Relaxed structures: HfPo

In HfPo, every Hf atom was replaced by Zr or Lu. Each began in the structure of HfPo, and the atoms and the lattice relaxed within its symmetry.

HfPo (P63/mmc), relaxed in TM (VASP):
{"group": "P6_3/mmc", "cell": {"a": 3.658, "c": 8.587}, "sites": [["Hf", "2c", "1/3", "2/3", 0.25], ["Po", "2a", 0, 0, 0]]}

HfPo (P63/mmc), relaxed in HISS (our DFT code):
{"group": "P6_3/mmc", "cell": {"a": 3.704, "c": 8.545}, "sites": [["Hf", "2c", "1/3", "2/3", 0.25], ["Po", "2a", 0, 0, 0]]}

HfPo (P63/mmc), relaxed in WC (SIESTA):
{"group": "P6_3/mmc", "cell": {"a": 3.697, "c": 8.594}, "sites": [["Hf", "2c", "1/3", "2/3", 0.25], ["Po", "2a", 0, 0, 0]]}

ZrPo (P63/mmc), relaxed in WC (SIESTA):
{"group": "P6_3/mmc", "cell": {"a": 3.766, "c": 8.504}, "sites": [["Po", "2a", 0, 0, 0], ["Zr", "2c", "1/3", "2/3", 0.25]]}

LuPo (P63/mmc), relaxed in PBEsol (our DFT code):
{"group": "P6_3/mmc", "cell": {"a": 4.058, "c": 8.192}, "sites": [["Lu", "2c", "1/3", "2/3", 0.25], ["Po", "2a", 0, 0, 0]]}

LuPo (P63/mmc), relaxed in TM (VASP):
{"group": "P6_3/mmc", "cell": {"a": 4.072, "c": 8.228}, "sites": [["Lu", "2c", "1/3", "2/3", 0.25], ["Po", "2a", 0, 0, 0]]}

LuPo (P63/mmc), relaxed in HSE06 (our DFT code):
{"group": "P6_3/mmc", "cell": {"a": 4.13, "c": 8.244}, "sites": [["Lu", "2c", "1/3", "2/3", 0.25], ["Po", "2a", 0, 0, 0]]}

LuPo (P63/mmc), relaxed in HISS (our DFT code):
{"group": "P6_3/mmc", "cell": {"a": 4.131, "c": 8.221}, "sites": [["Lu", "2c", "1/3", "2/3", 0.25], ["Po", "2a", 0, 0, 0]]}

LuPo (P63/mmc), relaxed in WC (SIESTA):
{"group": "P6_3/mmc", "cell": {"a": 4.07, "c": 8.243}, "sites": [["Lu", "2c", "1/3", "2/3", 0.25], ["Po", "2a", 0, 0, 0]]}
